Magnetic moments of K2CrO3 (Cmce)

The starting structure is that of Rb2TiO3 (Cmce), with Ti replaced by Cr, and Rb replaced by K.

VASP relaxed the atoms and the lattice in PBE+U, with PBE PAW potentials (O, K_sv, Cr_pv), a 520 eV cutoff, Gaussian smearing of 0.05 eV, U = 3.7 eV on Cr d and 5×5×2 k-points along the computed cell's own vectors. r2SCAN was run once at that geometry, with no U, from the same starting spins. Its potential for Cr has the 3p shell in the core. The spins are collinear and spin–orbit coupling is left out, so no moment has an orbital part. An atom's moment is the part within a sphere round it, so the atoms' moments needn't add up to the cell's. In a test, such moments on V to Ni lay typically 0.2 to 0.4 μB from measured ordered moments. In a test, a search of spin orders like the one below ended with antiparallel spins for three in four known antiferromagnets, and with parallel ones for seven in eight ferromagnets.

Computing times, on virtual CPUs of a shared server
Method | k-points | Work | Runs | Total CPU time
PBE+U (VASP) | 5×5×2 | 1 cell of 24 atoms, relaxed | 7 | 4.1 h
r2SCAN (VASP) | 5×5×2 | 1 cell of 24 atoms, fixed geometry | 1 | 77 min
A total includes any relaxation, mostly from another method's geometry, and further runs for band edges, spin states, other properties or references, whose cells and meshes can differ.

The PBE+U formation energy is against the pure elements, each relaxed by the same method but with no U on Cr. It includes the fitted corrections of Wang et al. (2021) that the Materials Project uses: −0.687 eV for each O and −1.999 eV for each Cr. In a test on known compounds, such values lay typically 0.05 eV per atom from measured enthalpies, and over 0.18 in one case of ten. It doesn't show whether the crystal is stable against other compounds.

The crystal is orthorhombic (Cmce). Its 24-atom cell in extended XYZ format, in Å:
24
Lattice="2.8983 -5.7759 0 2.8983 5.7759 0 0 0 12.8819" pbc="T T T"
O 1.449 -2.522 3.22
O 1.449 2.522 9.661
O 4.347 2.522 9.661
O 4.347 -2.522 3.22
O 2.898 -4.648 4.686
O 2.898 4.648 8.196
O 2.898 -1.127 11.127
O 2.898 3.877 0.732
O 2.898 -1.898 5.709
O 2.898 1.898 7.173
O 2.898 -3.877 12.15
O 2.898 1.127 1.755
K 2.898 -4.254 7.427
K 2.898 1.522 11.896
K 2.898 -1.522 0.986
K 2.898 4.254 5.455
K 2.898 -5.103 1.782
K 2.898 5.103 11.099
K 2.898 -0.673 8.223
K 2.898 0.673 4.658
Cr 2.898 2.838 2.137
Cr 2.898 2.938 8.578
Cr 2.898 -2.838 10.745
Cr 2.898 -2.938 4.304

Spin moments in μB, in the same order of atoms:
PBE+U: 0.00 0.00 0.00 0.00 0.01 −0.01 0.01 −0.03 0.03 −0.03 0.03 −0.01 0.00 0.00 0.00 0.00 0.00 0.00 0.00 0.00 1.91 1.91 −1.91 −1.91
r2SCAN: 0.00 0.00 0.00 0.00 −0.02 0.02 −0.02 0.00 0.00 0.00 0.00 0.02 0.00 0.00 0.00 0.00 0.00 0.00 0.00 0.00 1.75 1.75 −1.75 −1.75

Net spin moment of the 24-atom cell: PBE+U gives 0.00 μB, r2SCAN gives 0.00 μB
Formation energy: PBE+U gives −2.000 eV/atom
Volume: PBE+U gives 17.97 Å³ per atom

In PBE+U the state given has antiparallel spins that cancel, and a gap at the computed k-points. Its spins started with sizes of 4 μB on Cr. The crystal was first relaxed from a start with parallel spins, and two other patterns of signs were then tried at that geometry. The lower lay 27 meV per atom of Cr below the first state, so it was relaxed in its turn and is the one given. The first had parallel spins, with a net moment of 8.00 μB for this cell. An order that wasn't tried may lie lower. The relaxation kept the symmetry of the atoms and their starting spins. Any distortions of under 0.02 Å were then averaged out.